Relaxed structures: GeSi7

In GeSi7, a fraction x of the Ge atoms was replaced by Sn. Every composition used one cell of 16 atoms with 2 of these sites, and the atoms and the lattice relaxed.

GeSi7 (Fmm2), relaxed in PBE (GPAW):
{"group": "Fmm2", "cell": {"a": 7.79, "b": 7.797, "c": 11.003}, "sites": [["Ge", "4a", 0, 0, 0], ["Si", "4a", 0, 0, 0.5], ["Si", "8b", 0.25, 0.25, 0.25], ["Si", "8c", 0, 0.2457, 0.3734], ["Si", "8d", 0.2457, 0, 0.6266]]}

SnSi7 (Fmm2), relaxed in PBE (GPAW):
{"group": "Fmm2", "cell": {"a": 7.942, "b": 7.949, "c": 11.193}, "sites": [["Si", "4a", 0, 0, 0.4999], ["Si", "8b", 0.25, 0.25, 0.25], ["Si", "8c", 0, 0.2332, 0.3689], ["Si", "8d", 0.2331, 0, 0.6312], ["Sn", "4a", 0, 0, 0]]}
